Relaxed structures: PtCu6In

Hydrostatic pressure was applied to PtCu6In. The atoms and the lattice relaxed at each pressure.

PtCu6In (P-6m2), relaxed in BEEF-vdW (VASP):
{"group": "P-6m2", "cell": {"a": 5.415, "c": 4.396}, "sites": [["Cu", "3j", 0.1749, 0.3498, 0], ["Cu", "3k", 0.0052, 0.5026, 0.5], ["In", "1b", 0, 0, 0.5], ["Pt", "1e", "2/3", "1/3", 0]]}

PtCu6In (P-6m2), at 2.5 GPa, relaxed in r2SCAN (VASP):
{"group": "P-6m2", "cell": {"a": 5.279, "c": 4.282}, "sites": [["Cu", "3j", 0.1749, 0.3498, 0], ["Cu", "3k", 0.0064, 0.5032, 0.5], ["In", "1b", 0, 0, 0.5], ["Pt", "1e", "2/3", "1/3", 0]]}

PtCu6In (P-6m2), at 2.5 GPa, relaxed in PBEsol (VASP):
{"group": "P-6m2", "cell": {"a": 5.252, "c": 4.262}, "sites": [["Cu", "3j", 0.1746, 0.3492, 0], ["Cu", "3k", 0.0055, 0.5027, 0.5], ["In", "1b", 0, 0, 0.5], ["Pt", "1e", "2/3", "1/3", 0]]}

PtCu6In (P-6m2), at 2.5 GPa, relaxed in BEEF-vdW (VASP):
{"group": "P-6m2", "cell": {"a": 5.379, "c": 4.367}, "sites": [["Cu", "3j", 0.1747, 0.3493, 0], ["Cu", "3k", 0.0055, 0.5027, 0.5], ["In", "1b", 0, 0, 0.5], ["Pt", "1e", "2/3", "1/3", 0]]}

PtCu6In (P-6m2), at 5 GPa, relaxed in r2SCAN (VASP):
{"group": "P-6m2", "cell": {"a": 5.255, "c": 4.262}, "sites": [["Cu", "3j", 0.1747, 0.3495, 0], ["Cu", "3k", 0.0066, 0.5033, 0.5], ["In", "1b", 0, 0, 0.5], ["Pt", "1e", "2/3", "1/3", 0]]}

PtCu6In (P-6m2), at 5 GPa, relaxed in PBEsol (VASP):
{"group": "P-6m2", "cell": {"a": 5.228, "c": 4.243}, "sites": [["Cu", "3j", 0.1745, 0.3489, 0], ["Cu", "3k", 0.0058, 0.5029, 0.5], ["In", "1b", 0, 0, 0.5], ["Pt", "1e", "2/3", "1/3", 0]]}

PtCu6In (P-6m2), at 5 GPa, relaxed in BEEF-vdW (VASP):
{"group": "P-6m2", "cell": {"a": 5.347, "c": 4.341}, "sites": [["Cu", "3j", 0.1745, 0.349, 0], ["Cu", "3k", 0.0058, 0.5029, 0.5], ["In", "1b", 0, 0, 0.5], ["Pt", "1e", "2/3", "1/3", 0]]}

PtCu6In (P-6m2), at 7.5 GPa, relaxed in r2SCAN (VASP):
{"group": "P-6m2", "cell": {"a": 5.231, "c": 4.243}, "sites": [["Cu", "3j", 0.1746, 0.3492, 0], ["Cu", "3k", 0.0069, 0.5034, 0.5], ["In", "1b", 0, 0, 0.5], ["Pt", "1e", "2/3", "1/3", 0]]}

PtCu6In (P-6m2), at 7.5 GPa, relaxed in PBEsol (VASP):
{"group": "P-6m2", "cell": {"a": 5.206, "c": 4.223}, "sites": [["Cu", "3j", 0.1743, 0.3486, 0], ["Cu", "3k", 0.0061, 0.5031, 0.5], ["In", "1b", 0, 0, 0.5], ["Pt", "1e", "2/3", "1/3", 0]]}

PtCu6In (P-6m2), at 7.5 GPa, relaxed in BEEF-vdW (VASP):
{"group": "P-6m2", "cell": {"a": 5.317, "c": 4.317}, "sites": [["Cu", "3j", 0.1744, 0.3487, 0], ["Cu", "3k", 0.0061, 0.503, 0.5], ["In", "1b", 0, 0, 0.5], ["Pt", "1e", "2/3", "1/3", 0]]}

PtCu6In (P-6m2), at 10 GPa, relaxed in r2SCAN (VASP):
{"group": "P-6m2", "cell": {"a": 5.209, "c": 4.225}, "sites": [["Cu", "3j", 0.1744, 0.3489, 0], ["Cu", "3k", 0.0071, 0.5035, 0.5], ["In", "1b", 0, 0, 0.5], ["Pt", "1e", "2/3", "1/3", 0]]}

PtCu6In (P-6m2), at 10 GPa, relaxed in PBEsol (VASP):
{"group": "P-6m2", "cell": {"a": 5.184, "c": 4.206}, "sites": [["Cu", "3j", 0.1742, 0.3484, 0], ["Cu", "3k", 0.0064, 0.5032, 0.5], ["In", "1b", 0, 0, 0.5], ["Pt", "1e", "2/3", "1/3", 0]]}

PtCu6In (P-6m2), at 10 GPa, relaxed in BEEF-vdW (VASP):
{"group": "P-6m2", "cell": {"a": 5.291, "c": 4.294}, "sites": [["Cu", "3j", 0.1742, 0.3484, 0], ["Cu", "3k", 0.0063, 0.5032, 0.5], ["In", "1b", 0, 0, 0.5], ["Pt", "1e", "2/3", "1/3", 0]]}
